Relaxed structures: BaAg2SnS4

Films of BaAg2SnS4 with (010) faces were cut to different thicknesses. Each has the bulk's composition, and bare surfaces. The in-plane lattice was held at the bulk's, and all atoms relaxed.

BaAg2SnS4 (I222), relaxed in r2SCAN (VASP):
{"group": "I222", "cell": {"a": 6.848, "b": 7.238, "c": 8.192}, "sites": [["Ag", "4j", 0, 0.5, 0.1852], ["Ba", "2a", 0, 0, 0], ["S", "8k", 0.2034, 0.191, 0.3301], ["Sn", "2c", 0, 0, 0.5]]}

BaAg2SnS4 (I222), relaxed in PBEsol (VASP):
{"group": "I222", "cell": {"a": 6.761, "b": 7.098, "c": 8.074}, "sites": [["Ag", "4j", 0, 0.5, 0.1856], ["Ba", "2a", 0, 0, 0], ["S", "8k", 0.205, 0.1953, 0.3266], ["Sn", "2c", 0, 0, 0.5]]}

The (010) surface of BaAg2SnS4 (I222), 3.6 Å film, relaxed in r2SCAN (VASP):
8
Lattice="8.1909 0 0 0 6.8476 0 0 0 15.7714" pbc="T T F"
S 6.649 2.018 6.637
S 1.542 4.83 6.637
Ag 1.445 0 7.886
Ag 6.746 0 7.886
Sn 0 3.424 7.886
Ba 4.095 3.424 7.886
S 1.542 2.018 9.134
S 6.649 4.83 9.134

The (010) surface of BaAg2SnS4 (I222), 3.6 Å film, relaxed in PBEsol (VASP):
8
Lattice="8.0746 0 0 0 6.761 0 0 0 15.7714" pbc="T T F"
S 6.533 1.977 6.631
S 1.541 4.784 6.631
Ag 1.433 0 7.886
Ag 6.642 0 7.886
Sn 0 3.38 7.886
Ba 4.037 3.38 7.886
S 1.541 1.977 9.141
S 6.533 4.784 9.141

The (010) surface of BaAg2SnS4 (I222), 7.1 Å film, relaxed in r2SCAN (VASP):
16
Lattice="8.1909 0 0 0 6.8476 0 0 0 19.3241" pbc="T T F"
S 6.559 2.146 6.399
S 1.632 4.701 6.399
Sn 0 3.424 7.601
Ag 6.734 0.143 7.706
Ag 1.456 6.704 7.706
Ba 4.095 3.424 8.059
S 1.357 1.902 8.97
S 6.834 4.945 8.97
S 5.452 1.522 10.354
S 2.738 5.326 10.354
Ba 0 0 11.265
Ag 2.639 3.281 11.618
Ag 5.552 3.567 11.618
Sn 4.095 0 11.723
S 2.463 1.277 12.925
S 5.728 5.57 12.925

The (010) surface of BaAg2SnS4 (I222), 7.1 Å film, relaxed in PBEsol (VASP):
16
Lattice="8.0746 0 0 0 6.761 0 0 0 19.3241" pbc="T T F"
S 6.458 2.092 6.434
S 1.617 4.669 6.434
Sn 0 3.38 7.643
Ag 6.63 0.176 7.825
Ag 1.445 6.585 7.825
Ba 4.037 3.38 8.055
S 1.369 1.876 9.027
S 6.706 4.885 9.027
S 5.406 1.504 10.297
S 2.669 5.256 10.297
Ba 0 0 11.27
Ag 2.593 3.204 11.499
Ag 5.482 3.557 11.499
Sn 4.037 0 11.681
S 2.42 1.289 12.891
S 5.654 5.472 12.891

The (010) surface of BaAg2SnS4 (I222), 10.7 Å film, relaxed in r2SCAN (VASP):
24
Lattice="8.1909 0 0 0 6.8476 0 0 0 22.8768" pbc="T T F"
S 6.598 2.131 6.356
S 1.593 4.716 6.356
Sn 0 3.424 7.593
Ag 6.747 0.145 7.722
Ag 1.444 6.703 7.722
Ba 4.095 3.424 7.925
S 1.358 1.925 8.983
S 6.833 4.923 8.983
S 5.518 1.411 10.099
S 2.673 5.437 10.099
Ba 0 0 11.438
Sn 4.095 0 11.438
Ag 2.575 3.424 11.438
Ag 5.616 3.424 11.438
S 2.673 1.411 12.777
S 5.518 5.437 12.777
S 6.833 1.925 13.894
S 1.358 4.923 13.894
Ba 4.095 3.424 14.951
Ag 1.444 0.145 15.155
Ag 6.747 6.703 15.155
Sn 0 3.424 15.284
S 1.593 2.131 16.52
S 6.598 4.716 16.52

The (010) surface of BaAg2SnS4 (I222), 10.7 Å film, relaxed in PBEsol (VASP):
24
Lattice="8.0746 0 0 0 6.761 0 0 0 22.8768" pbc="T T F"
S 6.489 2.082 6.414
S 1.586 4.679 6.414
Sn 0 3.38 7.653
Ag 6.645 0.169 7.836
Ag 1.43 6.592 7.836
Ba 4.037 3.38 7.983
S 1.366 1.892 9.054
S 6.709 4.869 9.054
S 5.466 1.406 10.095
S 2.609 5.355 10.095
Ba 0 0 11.438
Sn 4.037 0 11.438
Ag 2.538 3.38 11.438
Ag 5.537 3.38 11.438
S 2.609 1.406 12.782
S 5.466 5.355 12.782
S 6.709 1.892 13.823
S 1.366 4.869 13.823
Ba 4.037 3.38 14.893
Ag 1.43 0.169 15.041
Ag 6.645 6.592 15.041
Sn 0 3.38 15.224
S 1.586 2.082 16.463
S 6.489 4.679 16.463
